Crystal record: BAl2P2As (Imm2)

This crystal was derived from GaAl2P2As (Imm2; itself made from AlP by substitution) by replacing Ga by B.

The geometry is from PBEsol (VASP, 520 eV cutoff) under symmetry constraints. Single-point runs followed with the hybrid HSE06@PBE (GPAW) and PBE+D3(BJ)+SOC (GPAW).

Computing times, on virtual CPUs of a shared server
Method | k-points | One run
PBEsol (VASP) | 6×6×6 | not given
PBE+D3(BJ)+SOC (GPAW) | 6×6×6 | 5.7 min on 2 CPUs
HSE06@PBE (GPAW) | 3×3×3 | 96 s on 1 CPU
One run is the wall time to compute the 6-atom cell from scratch, at fixed geometry with those k-points, plus any analysis of its bands, orbitals and charges, which differs between methods.

The HSE06@PBE k-mesh misses a band edge, which was reached by a step of 0.55 eV along the PBEsol bands. The formation energy's elemental references include orthorhombic P.

The crystal is orthorhombic (Imm2). Its primitive cell in POSCAR format:
BAl2P2As
1.0
0 -3.6388 0
-3.6738 0 0
1.8369 -1.8194 -8.1018
Al P B As
2 2 1 1
Direct
0.9922 0.0078 0.0156
0.6696 0.3304 0.6607
0.9023 0.5977 0.1954
0.5816 0.9184 0.8369
0.3375 0.6625 0.3249
0.2667 0.2333 0.4666

B has 2 As at 2.17 and 2 P at 2.10 Å.

At 0 K, PBEsol finds no imaginary vibration at the zone centre.

Band gap (eV): PBEsol gives 0.51, HSE06@PBE gives 1.37, PBE+D3(BJ)+SOC gives 0.60
Formation energy (eV/atom): PBEsol gives −0.239
Volume per atom (Å³): PBEsol gives 18.05
Harmonic-mean hole mass (m_e): PBEsol gives 0.30
Highest TO phonon at Γ (cm⁻¹): PBEsol gives 615

In PBEsol the gap is indirect; the valence edge is mainly As p and P p. The machine-learned potential PET-MAD-S 1.6 disagrees on the formation energy, giving −0.361 eV/atom.